Relaxed structures: SrRhAs

One point defect at a time was put into SrRhAs: As vacancy; As interstitial; Sr interstitial. The perfect cell has 24 atoms. Its lattice was held, and the atoms relaxed.

SrRhAs (P63/mmc), relaxed in PBEsol (Quantum ESPRESSO):
{"group": "P6_3/mmc", "cell": {"a": 4.165, "c": 9.021}, "sites": [["As", "2d", "1/3", "2/3", 0.75], ["Rh", "2c", "1/3", "2/3", 0.25], ["Sr", "2a", 0, 0, 0]]}

A neutral As vacancy in SrRhAs (P63/mmc), 24-atom cell, relaxed in r2SCAN (our DFT code):
{"group": "P-6m2", "cell": {"a": 8.36, "c": 9.172}, "sites": [["As", "1e", "2/3", "1/3", 0], ["As", "3j", 0.168, 0.336, 0], ["As", "3k", 0.5025, 0.0051, 0.5], ["Rh", "1a", 0, 0, 0], ["Rh", "1f", "2/3", "1/3", 0.5], ["Rh", "3j", 0.5016, 0.0031, 0], ["Rh", "3k", 0.1766, 0.3532, 0.5], ["Sr", "2h", "1/3", "2/3", 0.2527], ["Sr", "6n", 0.3291, 0.1646, 0.2493]]}

A neutral As vacancy in SrRhAs (P63/mmc), 24-atom cell, relaxed in PBEsol (Quantum ESPRESSO):
{"group": "P-6m2", "cell": {"a": 8.33, "c": 9.021}, "sites": [["As", "1e", "2/3", "1/3", 0], ["As", "3j", 0.1678, 0.3356, 0], ["As", "3k", 0.5017, 0.0034, 0.5], ["Rh", "1a", 0, 0, 0], ["Rh", "1f", "2/3", "1/3", 0.5], ["Rh", "3j", 0.5011, 0.0021, 0], ["Rh", "3k", 0.1735, 0.3471, 0.5], ["Sr", "2h", "1/3", "2/3", 0.2541], ["Sr", "6n", 0.3285, 0.1643, 0.2499]]}

A neutral As interstitial in SrRhAs (P63/mmc), 24-atom cell, relaxed in r2SCAN (our DFT code):
{"group": "P3m1", "cell": {"a": 8.36, "c": 9.172}, "sites": [["As", "1a", 0, 0, 0.1462], ["As", "1a", 0, 0, 0.4176], ["As", "1b", "1/3", "2/3", 0.7649], ["As", "3d", 0.3259, 0.1629, 0.7608], ["As", "3d", 0.5065, 0.013, 0.2604], ["Rh", "1a", 0, 0, 0.6942], ["Rh", "1b", "1/3", "2/3", 0.256], ["Rh", "3d", 0.3011, 0.1506, 0.2685], ["Rh", "3d", 0.5055, 0.0109, 0.7614], ["Sr", "1c", "2/3", "1/3", 0.0065], ["Sr", "1c", "2/3", "1/3", 0.5158], ["Sr", "3d", 0.1774, 0.3549, 0.996], ["Sr", "3d", 0.1889, 0.3777, 0.519]]}

A neutral As interstitial in SrRhAs (P63/mmc), 24-atom cell, relaxed in PBEsol (Quantum ESPRESSO):
{"group": "P3m1", "cell": {"a": 8.33, "c": 9.021}, "sites": [["As", "1a", 0, 0, 0.1405], ["As", "1a", 0, 0, 0.4196], ["As", "1b", "1/3", "2/3", 0.7645], ["As", "3d", 0.3262, 0.1631, 0.7614], ["As", "3d", 0.5066, 0.0133, 0.2601], ["Rh", "1a", 0, 0, 0.7013], ["Rh", "1b", "1/3", "2/3", 0.256], ["Rh", "3d", 0.3015, 0.1507, 0.2672], ["Rh", "3d", 0.5053, 0.0105, 0.7613], ["Sr", "1c", "2/3", "1/3", 0.006], ["Sr", "1c", "2/3", "1/3", 0.5159], ["Sr", "3d", 0.1787, 0.3575, 0.9969], ["Sr", "3d", 0.1888, 0.3777, 0.5184]]}

A neutral Sr interstitial in SrRhAs (P63/mmc), 24-atom cell, relaxed in r2SCAN (our DFT code):
{"group": "P3m1", "cell": {"a": 8.36, "c": 9.172}, "sites": [["As", "1a", 0, 0, 0.1323], ["As", "1b", "1/3", "2/3", 0.7622], ["As", "3d", 0.3151, 0.1576, 0.7407], ["As", "3d", 0.506, 0.0121, 0.2557], ["Rh", "1a", 0, 0, 0.8348], ["Rh", "1b", "1/3", "2/3", 0.2627], ["Rh", "3d", 0.3082, 0.1541, 0.2485], ["Rh", "3d", 0.5084, 0.0168, 0.7539], ["Sr", "1a", 0, 0, 0.4582], ["Sr", "1c", "2/3", "1/3", 0.0009], ["Sr", "1c", "2/3", "1/3", 0.5026], ["Sr", "3d", 0.1849, 0.3697, 0.0011], ["Sr", "3d", 0.1947, 0.3894, 0.5156]]}

A neutral Sr interstitial in SrRhAs (P63/mmc), 24-atom cell, relaxed in PBEsol (Quantum ESPRESSO):
{"group": "P3m1", "cell": {"a": 8.33, "c": 9.021}, "sites": [["As", "1a", 0, 0, 0.1307], ["As", "1b", "1/3", "2/3", 0.7616], ["As", "3d", 0.3165, 0.1582, 0.7416], ["As", "3d", 0.5062, 0.0124, 0.2559], ["Rh", "1a", 0, 0, 0.836], ["Rh", "1b", "1/3", "2/3", 0.2604], ["Rh", "3d", 0.3088, 0.1544, 0.2494], ["Rh", "3d", 0.5064, 0.0129, 0.7539], ["Sr", "1a", 0, 0, 0.4599], ["Sr", "1c", "2/3", "1/3", 0.505], ["Sr", "1c", "2/3", "1/3", 0.9988], ["Sr", "3d", 0.185, 0.3701, 0.0017], ["Sr", "3d", 0.1945, 0.3889, 0.5135]]}
